Crystal record: CrMn2Ni3P3 (Amm2)

The starting structure is that of MnNiP (P-62m), with 1/3 of the Mn replaced by Cr in one ordered arrangement.

How was it computed?
Structure relaxed by PBEsol in the program VASP. Relaxed separately: the machine-learned potential PET-OMat-S.

Computing times, on virtual CPUs of a shared server
Method | k-points | One run
PBEsol (VASP) | 10×7×7 | 3.1 min on 16 CPUs
PET-OMat-S | n/a | under 1 s on 1 CPU
One run is the wall time to compute the 9-atom cell from scratch, at fixed geometry with those k-points, plus any analysis of its bands, orbitals and charges, which differs between methods.

The density of states is a broadened average over interpolated bands, and can be 20% or more from the value at the Fermi level itself. The formation energy's elemental references include antiferromagnetic fcc Mn and orthorhombic P. The spins were started parallel, and another order may lie lower.

Where are the atoms?
The crystal is orthorhombic (Amm2). Its primitive cell in POSCAR format:
CrMn2Ni3P3
1.0
0 -3.4381 0
-2.9152 0 4.9597
-2.9152 0 -4.9597
P Cr Mn Ni
3 1 2 3
Direct
0 0.0021 0.0021
0.5 0.3352 0.6662
0.5 0.6662 0.3352
0 0.602 0.602
0 0.9931 0.3988
0 0.3988 0.9931
0.5 0.2559 0.2559
0.5 0.0023 0.7443
0.5 0.7443 0.0023

What does the calculation predict?
Property | PBEsol | PET-OMat-S
Formation energy (eV/atom) | −0.604 | −0.557
Spin moment per atom (μB) | 0.73 | n/a
Volume per atom (Å³) | 11.05 | 11.47
Bulk modulus (GPa) | n/a | 142
Density of states at E_F (states/eV per atom) | 0.73 | n/a

It has no band gap in PBEsol, and the states at the Fermi level are mainly Mn d, Cr d and Ni d.

What is known of its stability?
At 0 K, PET-OMat-S finds no imaginary vibration in a supercell of 18 atoms.